Relaxed structures: Y5InAl2

One point defect at a time was put into Y5InAl2: In-on-Al antisite; Y-on-In antisite. The perfect cell has 32 atoms. Its lattice was held, and the atoms relaxed.

A neutral In-on-Al antisite in Y5InAl2 (Fmmm), 32-atom cell, relaxed in r2SCAN:
{"group": "Amm2", "cell": {"a": 11.135, "b": 14.392, "c": 11.135}, "sites": [["Al", "2a", 0, 0, 0.1239], ["Al", "2b", 0.5, 0, 0.6294], ["Al", "2b", 0.5, 0, 0.8716], ["Al", "4c", 0.1213, 0, 0.7506], ["Al", "4c", 0.3792, 0, 0.2495], ["In", "2a", 0, 0, 0.3759], ["In", "8f", 0.2505, 0.2492, 0.4994], ["Y", "4c", 0.2506, 0, 0.9996], ["Y", "4c", 0.253, 0, 0.5016], ["Y", "4d", 0, 0.1467, 0.9177], ["Y", "4d", 0, 0.148, 0.5872], ["Y", "4e", 0.5, 0.1454, 0.4173], ["Y", "4e", 0.5, 0.146, 0.0814], ["Y", "8f", 0.1704, 0.1463, 0.2473], ["Y", "8f", 0.3316, 0.1454, 0.7507]]}

A neutral In-on-Al antisite in Y5InAl2 (Fmmm), 32-atom cell, relaxed in PBEsol:
{"group": "Amm2", "cell": {"a": 11.005, "b": 14.168, "c": 11.004}, "sites": [["Al", "2a", 0, 0, 0.1229], ["Al", "2b", 0.5, 0, 0.6288], ["Al", "2b", 0.5, 0, 0.8726], ["Al", "4c", 0.122, 0, 0.7508], ["Al", "4c", 0.3782, 0, 0.2493], ["In", "2a", 0, 0, 0.3768], ["In", "8f", 0.2505, 0.2489, 0.4994], ["Y", "4c", 0.2507, 0, 0.9995], ["Y", "4c", 0.2533, 0, 0.5017], ["Y", "4d", 0, 0.1483, 0.917], ["Y", "4d", 0, 0.1491, 0.5879], ["Y", "4e", 0.5, 0.1465, 0.4166], ["Y", "4e", 0.5, 0.1474, 0.0819], ["Y", "8f", 0.17, 0.1472, 0.2472], ["Y", "8f", 0.332, 0.1467, 0.7508]]}

A neutral Y-on-In antisite in Y5InAl2 (Fmmm), 32-atom cell, relaxed in r2SCAN:
{"group": "C222", "cell": {"a": 11.135, "b": 14.392, "c": 11.135}, "sites": [["Al", "4k", 0.25, 0.25, 0.1271], ["Al", "4k", 0.25, 0.25, 0.3731], ["Al", "8l", 0.1279, 0.2511, 0.7492], ["In", "2b", 0, 0.5, 0], ["In", "2c", 0, 0.5, 0.5], ["In", "2d", 0, 0, 0.5], ["Y", "2a", 0, 0, 0], ["Y", "4g", 0, 0.2506, 0], ["Y", "4h", 0, 0.2611, 0.5], ["Y", "8l", 0.0802, 0.1073, 0.2614], ["Y", "8l", 0.0847, 0.3974, 0.2466], ["Y", "8l", 0.241, 0.3938, 0.9164], ["Y", "8l", 0.2449, 0.1032, 0.5832]]}

A neutral Y-on-In antisite in Y5InAl2 (Fmmm), 32-atom cell, relaxed in PBEsol:
{"group": "C222", "cell": {"a": 11.004, "b": 14.168, "c": 11.005}, "sites": [["Al", "4k", 0.25, 0.25, 0.1268], ["Al", "4k", 0.25, 0.25, 0.3748], ["Al", "8l", 0.1269, 0.25, 0.7491], ["In", "2b", 0, 0.5, 0], ["In", "2c", 0, 0.5, 0.5], ["In", "2d", 0, 0, 0.5], ["Y", "2a", 0, 0, 0], ["Y", "4g", 0, 0.2474, 0], ["Y", "4h", 0, 0.2601, 0.5], ["Y", "8l", 0.0829, 0.1057, 0.2622], ["Y", "8l", 0.0831, 0.3979, 0.2468], ["Y", "8l", 0.2389, 0.3948, 0.9157], ["Y", "8l", 0.2461, 0.1016, 0.5841]]}
